Relaxed structures: TiV3C4

In TiV3C4, every Ti atom was replaced by Zr, Nb, Mo or Hf. Each began in the structure of TiV3C4, and the atoms and the lattice relaxed within its symmetry.

TiV3C4 (Pmm2), relaxed in vdW-DF-C09 (SIESTA):
{"group": "Pmm2", "cell": {"a": 3.203, "b": 6.417, "c": 4.528}, "sites": [["C", "1c", 0.5, 0, 0.5271], ["C", "1d", 0.5, 0.5, 0.4916], ["C", "2g", 0, 0.2596, 0.9917], ["Ti", "1a", 0, 0, 0.2528], ["V", "1b", 0, 0.5, 0.2469], ["V", "2h", 0.5, 0.255, 0.749]]}

ZrV3C4 (Pmm2), relaxed in PBEsol (our DFT code):
{"group": "Pmm2", "cell": {"a": 3.261, "b": 6.599, "c": 4.525}, "sites": [["C", "1c", 0.5, 0, 0.5686], ["C", "1d", 0.5, 0.5, 0.4806], ["C", "2g", 0, 0.2756, 0.9807], ["V", "1b", 0, 0.5, 0.2465], ["V", "2h", 0.5, 0.2653, 0.7472], ["Zr", "1a", 0, 0, 0.2485]]}

ZrV3C4 (Pmm2), relaxed in HSE06 (our DFT code):
{"group": "Pmm2", "cell": {"a": 3.264, "b": 6.566, "c": 4.549}, "sites": [["C", "1c", 0.5, 0, 0.5699], ["C", "1d", 0.5, 0.5, 0.479], ["C", "2g", 0, 0.2748, 0.9794], ["V", "1b", 0, 0.5, 0.2425], ["V", "2h", 0.5, 0.2659, 0.7482], ["Zr", "1a", 0, 0, 0.2533]]}

ZrV3C4 (Pmm2), relaxed in vdW-DF-C09 (SIESTA):
{"group": "Pmm2", "cell": {"a": 3.273, "b": 6.632, "c": 4.532}, "sites": [["C", "1c", 0.5, 0, 0.5678], ["C", "1d", 0.5, 0.5, 0.4809], ["C", "2g", 0, 0.2753, 0.9813], ["V", "1b", 0, 0.5, 0.247], ["V", "2h", 0.5, 0.2652, 0.747], ["Zr", "1a", 0, 0, 0.2477]]}

NbV3C4 (Pmm2), relaxed in PBEsol (our DFT code):
{"group": "Pmm2", "cell": {"a": 3.224, "b": 6.457, "c": 4.522}, "sites": [["C", "1c", 0.5, 0, 0.5325], ["C", "1d", 0.5, 0.5, 0.49], ["C", "2g", 0, 0.2636, 0.9896], ["Nb", "1a", 0, 0, 0.2491], ["V", "1b", 0, 0.5, 0.2502], ["V", "2h", 0.5, 0.2599, 0.7495]]}

NbV3C4 (Pmm2), relaxed in HSE06 (our DFT code):
{"group": "Pmm2", "cell": {"a": 3.217, "b": 6.45, "c": 4.531}, "sites": [["C", "1c", 0.5, 0, 0.5339], ["C", "1d", 0.5, 0.5, 0.4894], ["C", "2g", 0, 0.2633, 0.9896], ["Nb", "1a", 0, 0, 0.2508], ["V", "1b", 0, 0.5, 0.2477], ["V", "2h", 0.5, 0.2605, 0.7494]]}

NbV3C4 (Pmm2), relaxed in vdW-DF-C09 (SIESTA):
{"group": "Pmm2", "cell": {"a": 3.231, "b": 6.49, "c": 4.54}, "sites": [["C", "1c", 0.5, 0, 0.5328], ["C", "1d", 0.5, 0.5, 0.4903], ["C", "2g", 0, 0.2638, 0.9899], ["Nb", "1a", 0, 0, 0.2483], ["V", "1b", 0, 0.5, 0.2503], ["V", "2h", 0.5, 0.2597, 0.7492]]}

MoV3C4 (Pmm2), relaxed in PBEsol (our DFT code):
{"group": "Pmm2", "cell": {"a": 3.19, "b": 6.379, "c": 4.513}, "sites": [["C", "1c", 0.5, 0, 0.5142], ["C", "1d", 0.5, 0.5, 0.4942], ["C", "2g", 0, 0.2559, 0.9962], ["Mo", "1a", 0, 0, 0.2478], ["V", "1b", 0, 0.5, 0.2516], ["V", "2h", 0.5, 0.2564, 0.7499]]}

MoV3C4 (Pmm2), relaxed in HSE06 (our DFT code):
{"group": "Pmm2", "cell": {"a": 3.186, "b": 6.385, "c": 4.499}, "sites": [["C", "1c", 0.5, 0, 0.5153], ["C", "1d", 0.5, 0.5, 0.4932], ["C", "2g", 0, 0.2559, 0.9969], ["Mo", "1a", 0, 0, 0.2481], ["V", "1b", 0, 0.5, 0.2501], ["V", "2h", 0.5, 0.2569, 0.7498]]}

MoV3C4 (Pmm2), relaxed in vdW-DF-C09 (SIESTA):
{"group": "Pmm2", "cell": {"a": 3.198, "b": 6.409, "c": 4.534}, "sites": [["C", "1c", 0.5, 0, 0.5157], ["C", "1d", 0.5, 0.5, 0.494], ["C", "2g", 0, 0.2564, 0.996], ["Mo", "1a", 0, 0, 0.2474], ["V", "1b", 0, 0.5, 0.2515], ["V", "2h", 0.5, 0.2565, 0.7497]]}

HfV3C4 (Pmm2), relaxed in PBEsol (our DFT code):
{"group": "Pmm2", "cell": {"a": 3.255, "b": 6.547, "c": 4.535}, "sites": [["C", "1c", 0.5, 0, 0.5591], ["C", "1d", 0.5, 0.5, 0.483], ["C", "2g", 0, 0.2732, 0.9824], ["Hf", "1a", 0, 0, 0.2498], ["V", "1b", 0, 0.5, 0.2474], ["V", "2h", 0.5, 0.2633, 0.748]]}

HfV3C4 (Pmm2), relaxed in HSE06 (our DFT code):
{"group": "Pmm2", "cell": {"a": 3.259, "b": 6.532, "c": 4.552}, "sites": [["C", "1c", 0.5, 0, 0.5628], ["C", "1d", 0.5, 0.5, 0.4809], ["C", "2g", 0, 0.2727, 0.981], ["Hf", "1a", 0, 0, 0.2541], ["V", "1b", 0, 0.5, 0.2431], ["V", "2h", 0.5, 0.2645, 0.7485]]}

HfV3C4 (Pmm2), relaxed in vdW-DF-C09 (SIESTA):
{"group": "Pmm2", "cell": {"a": 3.268, "b": 6.578, "c": 4.544}, "sites": [["C", "1c", 0.5, 0, 0.5584], ["C", "1d", 0.5, 0.5, 0.4831], ["C", "2g", 0, 0.273, 0.9827], ["Hf", "1a", 0, 0, 0.2495], ["V", "1b", 0, 0.5, 0.2477], ["V", "2h", 0.5, 0.2632, 0.7479]]}

ZrV3C4 (Pmm2), held on the lattice of TiV3C4, relaxed in r2SCAN (our DFT code):
{"group": "Pmm2", "cell": {"a": 3.211, "b": 6.433, "c": 4.54}, "sites": [["C", "1c", 0.5, 0, 0.5683], ["C", "1d", 0.5, 0.5, 0.478], ["C", "2g", 0, 0.2736, 0.9799], ["V", "1b", 0, 0.5, 0.2439], ["V", "2h", 0.5, 0.2662, 0.7481], ["Zr", "1a", 0, 0, 0.2537]]}

ZrV3C4 (Pmm2), held on the lattice of TiV3C4, relaxed in PBEsol (our DFT code):
{"group": "Pmm2", "cell": {"a": 3.19, "b": 6.395, "c": 4.514}, "sites": [["C", "1c", 0.5, 0, 0.5702], ["C", "1d", 0.5, 0.5, 0.4771], ["C", "2g", 0, 0.274, 0.9796], ["V", "1b", 0, 0.5, 0.2454], ["V", "2h", 0.5, 0.2668, 0.7478], ["Zr", "1a", 0, 0, 0.2527]]}

ZrV3C4 (Pmm2), held on the lattice of TiV3C4, relaxed in HSE06 (our DFT code):
{"group": "Pmm2", "cell": {"a": 3.191, "b": 6.379, "c": 4.521}, "sites": [["C", "1c", 0.5, 0, 0.5715], ["C", "1d", 0.5, 0.5, 0.4761], ["C", "2g", 0, 0.2735, 0.9786], ["V", "1b", 0, 0.5, 0.2423], ["V", "2h", 0.5, 0.2671, 0.7485], ["Zr", "1a", 0, 0, 0.256]]}

ZrV3C4 (Pmm2), held on the lattice of TiV3C4, relaxed in vdW-DF-C09 (SIESTA):
{"group": "Pmm2", "cell": {"a": 3.202, "b": 6.417, "c": 4.528}, "sites": [["C", "1c", 0.5, 0, 0.569], ["C", "1d", 0.5, 0.5, 0.4772], ["C", "2g", 0, 0.2737, 0.9799], ["V", "1b", 0, 0.5, 0.2458], ["V", "2h", 0.5, 0.2666, 0.7478], ["Zr", "1a", 0, 0, 0.2526]]}
